Relaxed structures: Sc2Ag2C

In Sc2Ag2C, every Ag atom was replaced by Cu, Cd or Au. Each began in the structure of Sc2Ag2C, and the atoms and the lattice relaxed within its symmetry.

Sc2Cu2C (R-3m), unstable to distortion according to a learned potential, relaxed in PBEsol:
{"group": "R-3m", "cell": {"a": 3.263, "c": 24.305}, "sites": [["C", "3a", 0, 0, 0], ["Cu", "6c", 0, 0, 0.1368], ["Sc", "6c", 0, 0, 0.384]]}

Sc2Cd2C (R-3m), relaxed in PBEsol:
{"group": "R-3m", "cell": {"a": 3.267, "c": 29.862}, "sites": [["C", "3a", 0, 0, 0], ["Cd", "6c", 0, 0, 0.1261], ["Sc", "6c", 0, 0, 0.3741]]}

Sc2Au2C (R-3m), relaxed in PBEsol:
{"group": "R-3m", "cell": {"a": 3.279, "c": 26.709}, "sites": [["Au", "6c", 0, 0, 0.1266], ["C", "3a", 0, 0, 0], ["Sc", "6c", 0, 0, 0.3796]]}

Sc2Cu2C (R-3m), held on the lattice of Sc2Ag2C, relaxed in r2SCAN:
{"group": "R-3m", "cell": {"a": 3.29, "c": 27.689}, "sites": [["C", "3a", 0, 0, 0], ["Cu", "6c", 0, 0, 0.1358], ["Sc", "6c", 0, 0, 0.3793]]}

Sc2Cu2C (R-3m), held on the lattice of Sc2Ag2C, relaxed in PBEsol:
{"group": "R-3m", "cell": {"a": 3.243, "c": 27.564}, "sites": [["C", "3a", 0, 0, 0], ["Cu", "6c", 0, 0, 0.1354], ["Sc", "6c", 0, 0, 0.3793]]}
